Tetragonal RuCuGa from first principles

RuCuGa was modelled from FeCuAl (P4/nmm) by replacing Fe by Ru, then replacing Al by Ga.

The geometry is from r2SCAN (our DFT code, 500 eV cutoff) under symmetry constraints. Values from the hybrid HSE06 (our DFT code) and PBEsol (our DFT code) follow a separate relaxation.

Computing times, on virtual CPUs of a shared AMD EPYC server
Method | k-points | One run
r2SCAN (our DFT code) | 13×13×4 | 59 s on 1 CPU
PBEsol (our DFT code) | 13×13×4 | 33 s on 1 CPU
LAK (VASP) | 13×13×4 | not given
MS-B86bl (VASP) | 13×13×4 | not given
HSE06 (our DFT code) | 11×11×3 | 2.5 min on 4 CPUs
One run is the wall time to compute the 6-atom cell from scratch, at fixed geometry with those k-points, plus any analysis of its bands, orbitals and charges, which differs between methods.

HSE06 tends to make a metal's bands too wide and its moments too large, so a GGA is often nearer to measurement. The density of states is a broadened average over interpolated bands, and can be 20% or more from the value at the Fermi level itself.

The crystal is tetragonal (P4/nmm). Its primitive cell in JSON:
{"lattice_angstrom": [[-2.7926, 0.0, 0.0], [0.0, -2.7926, 0.0], [0.0, 0.0, 10.0557]], "species": ["Ga", "Ga", "Ru", "Ru", "Cu", "Cu"], "fractional": [[0.5, 0.0, 0.7401], [0.0, 0.5, 0.2599], [0.5, 0.0, 0.0853], [0.0, 0.5, 0.9147], [0.5, 0.0, 0.4236], [0.0, 0.5, 0.5764]]}

At 0 K, r2SCAN finds no imaginary vibration at the zone centre.

Property | Method and value
Formation energy (eV/atom) | r2SCAN gives −0.114, HSE06 gives −0.173, PBEsol gives −0.120
Volume per atom (Å³) | r2SCAN gives 13.07, HSE06 gives 13.22, PBEsol gives 12.94
Bulk modulus (GPa) | PBEsol gives 185
Density of states at E_F (states/eV per atom) | r2SCAN gives 0.59, HSE06 gives 0.48, PBEsol gives 0.61
Shear modulus (GPa) | PBEsol gives 77
Debye temperature from elasticity (K) | PBEsol gives 393

It has no band gap in r2SCAN, and the states at the Fermi level are mainly Ru d. It has none in HSE06 either. The machine-learned potential PET-MAD-S 1.6 has no result, as it relaxes the crystal to another structure.